Relaxed structures: Mn3ZnC

In Mn3ZnC, the spins of the Mn atoms were started parallel, alternating in sign from one plane of Mn to the next, or absent. Indices refer to the conventional cell of the ordered crystal (Pm-3m). The atoms, the lattice and the sizes of the moments relaxed in each state.

Mn3ZnC (Pm-3m), spins ferromagnetic, relaxed in PBEsol (Quantum ESPRESSO):
{"group": "Pm-3m", "cell": {"a": 3.804}, "sites": [["C", "1b", 0.5, 0.5, 0.5], ["Mn", "3c", 0, 0.5, 0.5], ["Zn", "1a", 0, 0, 0]]}

Mn3ZnC (started in Pm-3m), spins alternating (111) planes, relaxed in PBEsol (Quantum ESPRESSO):
{"group": "R-3m", "cell": {"a": 5.293, "c": 6.658}, "sites": [["C", "3b", 0, 0, 0.5], ["Mn", "9e", 0, 0.5, 0], ["Zn", "3a", 0, 0, 0]]}

Mn3ZnC (Pm-3m), no spin, relaxed in PBEsol (Quantum ESPRESSO):
{"group": "Pm-3m", "cell": {"a": 3.728}, "sites": [["C", "1b", 0.5, 0.5, 0.5], ["Mn", "3c", 0, 0.5, 0.5], ["Zn", "1a", 0, 0, 0]]}
